Li3CuI4 (Amm2)

This crystal was derived from Li3AgI4 (I-42m) by rearranging the Li and Ag atoms into a pattern of space group Amm2, then replacing Ag by Cu.

How was it computed?
Structure relaxed by HSE06 in our DFT code. Also run on that structure: r2SCAN+SOC (our DFT code) and PBEsol+U (VASP; U = 7 eV on Cu d). Relaxed separately: r2SCAN (our DFT code).

Computing times, on virtual CPUs of a shared AMD EPYC server
Method | k-points | One run
HSE06 (our DFT code) | 6×4×4 | 2.7 min on 4 CPUs
r2SCAN (our DFT code) | 6×4×4 | 85 s on 1 CPU
PBEsol+U (VASP) | 6×4×4 | not given
r2SCAN+SOC (our DFT code) | 6×4×4 | 2.7 min on 4 CPUs
DSH (VASP) | 3×2×2 | not given
One run is the wall time to compute the 8-atom cell from scratch, at fixed geometry with those k-points, plus any analysis of its bands, orbitals and charges, which differs between methods. One run of DSH (VASP) leaves out the run for its permittivity.

The formation energy's elemental references include the I2 molecule.

Where are the atoms?
The crystal is orthorhombic (Amm2). Its primitive cell in extended XYZ format, in Å:
8
Lattice="-3.1463 -3.1463 0 -3.1604 3.1604 -6.3298 3.1604 -3.1604 -6.3298" pbc="T T T"
Li -3.159 3.159 -6.327
Li -0.002 0.002 -6.327
Li 0.007 -3.153 -9.49
Cu 0.007 -3.153 -3.172
I -1.58 1.58 -4.746
I 1.58 -1.58 -4.657
I -1.616 -1.531 -7.959
I -1.531 -1.616 -1.629

Li has 4 I at 2.73 to 2.79 Å; Cu has 4 I at 2.67 to 2.68 Å.

What is known of its stability?
At 0 K, PBEsol in our DFT code finds no imaginary vibration at the zone centre.

What does the calculation predict?
Property | HSE06 | r2SCAN | r2SCAN+SOC | PBEsol+U
Band gap (eV) | 3.79 | 2.73 | 2.63 | 3.11
Formation energy (eV/atom) | −1.176 | −1.198 | n/a | n/a
Volume per atom (Å³) | 31.47 | 31.20 | n/a | n/a
Harmonic-mean electron mass (m_e) | 0.286 | 0.289 | 0.290 | 0.277
Harmonic-mean hole mass (m_e) | 0.87 | 1.15 | 1.02 | 0.75

In HSE06 the gap is direct. The hybrid DSH in the program VASP disagrees on the band gap, giving 5.55 eV.